Computed properties of Zr2GeSiS2 (P-4m2)

The starting structure is that of ZrGeSe (P4/nmm), with Se replaced by S and half of the Ge replaced by Si in one ordered arrangement.

We optimised the atoms and lattice with plane-wave PBEsol in Quantum ESPRESSO, keeping the symmetry. For comparison we relaxed it with the machine-learned potential PET-OMat-S, LAK (VASP) and BLYP (VASP).

Computing times, on virtual CPUs of a shared server
Method | k-points | One run
PBEsol (Quantum ESPRESSO) | 7×7×3 | 4.2 min on 1 CPU
BLYP (VASP) | 7×7×3 | not given
LAK (VASP) | 7×7×3 | not given
PET-OMat-S | n/a | under 1 s on 1 CPU
One run is the wall time to compute the 6-atom cell from scratch, at fixed geometry with those k-points, plus any analysis of its bands, orbitals and charges, which differs between methods.

The formation energy's elemental references include the S8 molecule.

Property | PBEsol | PET-OMat-S | LAK | BLYP
Formation energy (eV/atom) | −1.314 | −1.190 | −1.249 | −1.049
Volume per atom (Å³) | 16.88 | 17.51 | 17.99 | 18.55
Bulk modulus (GPa) | 137 | 120 | n/a | 106
Highest TO phonon at Γ (cm⁻¹) | 325 | 310 | n/a | 282

It has no band gap in PBEsol.

At 0 K, PBEsol finds no imaginary vibration at the zone centre.

The crystal is tetragonal (P-4m2). Its primitive cell in fractional coordinates:
a, b, c = 3.56, 3.56, 7.99 Å; α, β, γ = 90°, 90°, 90°
Si 0.5 0.5 0
S 0.5 0 0.6202
S 0 0.5 0.3798
Ge 0 0 0
Zr 0 0.5 0.7264
Zr 0.5 0 0.2736